LaPtAlSi2 (I4mm)

The starting structure is a calculated one from the Open Quantum Materials Database.

Method
We optimised the atoms and lattice with plane-wave r2SCAN in our DFT code, keeping the symmetry. For comparison we relaxed it with PBEsol (our DFT code) and the machine-learned potential PET-OMAD-S.

Computing times, on virtual CPUs of a shared AMD EPYC server
Method | k-points | One run
r2SCAN (our DFT code) | 9×9×9 | 33 s on 1 CPU
r2SCAN (VASP) | 9×9×9 | not given
PBEsol (our DFT code) | 9×9×9 | 25 s on 1 CPU
r2SCAN+SOC (our DFT code) | 9×9×9 | 55 s on 1 CPU
HSE06 (our DFT code) | 9×9×9 | 1.8 min on 6 CPUs
HISS (our DFT code) | 9×9×9 | 1.9 min on 6 CPUs
PET-OMAD-S | n/a | under 1 s on 1 CPU
One run is the wall time to compute the 5-atom cell from scratch, at fixed geometry with those k-points, plus any analysis of its bands, orbitals and charges, which differs between methods.

The density of states is a broadened average over interpolated bands, and can be 20% or more from the value at the Fermi level itself.

Structure
The crystal is tetragonal, I4mm (No. 107), with a = 4.379 Å, c = 9.943 Å. Its sites are Al 2a (0, 0, 0.599); Si 4b (0, 1/2, 0.242); La 2a (0, 0, 0.999); Pt 2a (0, 0, 0.350).

Properties
Property | r2SCAN | PBEsol | PET-OMAD-S
Formation energy (eV/atom) | −0.880 | −0.874 | −0.844
Volume per atom (Å³) | 19.07 | 18.68 | 18.53
Bulk modulus (GPa) | n/a | 117 | 107
Density of states at E_F (states/eV per atom) | 0.33 | 0.36 | n/a
Shear modulus (GPa) | n/a | 55 | 40
Debye temperature from elasticity (K) | n/a | 342 | 292
Highest phonon at Γ (cm⁻¹) | n/a | 377 | 367

It has no band gap in r2SCAN. It has none in HSE06 or HISS either.

Stability
At 0 K, PBEsol finds no imaginary vibration at the zone centre.